Computed properties of Hf5ZrVSb2 (Amm2)

Hf5ZrVSb2 was derived from Zr6CrSb2 (P-62m) by replacing Cr by V, then replacing 83.3% of the Zr by Hf in an ordered pattern.

The geometry is from PBEsol (420 eV cutoff) under symmetry constraints. Values from the machine-learned potential MACE-MPA-0 and r2SCAN follow a separate relaxation.

Computing times, on virtual CPUs of a shared AMD EPYC server
Method | k-points | One run
PBEsol | 5×5×9 | 89 s on 1 CPU
r2SCAN | 5×5×9 | 83 s on 1 CPU
MACE-MPA-0 | n/a | under 1 s on 1 CPU
PBEsol+DMFT (w2dynamics) | 10×6×6 | not given
One run is the wall time to compute the 9-atom cell from scratch, at fixed geometry with those k-points, plus any analysis of its bands, orbitals and charges, which differs between methods. DMFT's k-points and times are for primitive cells, which can have fewer atoms, and one run covers its bands and all the iterations of its loop.

The density of states is a broadened average over interpolated bands, and can be 20% or more from the value at the Fermi level itself.

Property | PBEsol | MACE-MPA-0 | r2SCAN
Formation energy (eV/atom) | −0.371 | −0.343 | −0.381
Volume per atom (Å³) | 20.61 | 21.25 | 21.22
Bulk modulus (GPa) | 120 | 104 | 117
Density of states within 0.4 eV of E_F (states/eV per atom) | 0.78 | n/a | 0.71
Shear modulus (GPa) | 46 | 46 | 52
Debye temperature from elasticity (K) | 245 | 245 | 261

It has no band gap in PBEsol. Dynamical mean-field theory (PBEsol+DMFT in w2dynamics; U = 4.9 eV and J = 0.64 eV on V d; a static U of 2 eV on Sb p) describes the paramagnet at 600 K. Such results depend on U and J, and some true Mott insulators stay metals. The paramagnet is a Fermi liquid. It has a mass enhancement of 1.1 and no large unscreened d moment.

At 0 K, PBEsol finds no imaginary vibration at the zone centre. Its PBEsol energy of mixing from Zr6VSb2 and Hf6VSb2 in the P-62m structure is +10 meV/atom.

The crystal is orthorhombic (Amm2). Its primitive cell in extended XYZ format, in Å:
9
Lattice="6.6148 0 -3.8389 -6.6148 0 -3.8389 0 3.6528 0" pbc="T T T"
V 0 0 -7.646
Hf -4.01 0 -2.33
Hf 4.01 0 -2.33
Hf 0 0 -3.022
Hf -1.605 1.826 -0.955
Hf 1.605 1.826 -0.955
Zr 0 1.826 -5.791
Sb 2.215 1.826 -3.841
Sb -2.215 1.826 -3.841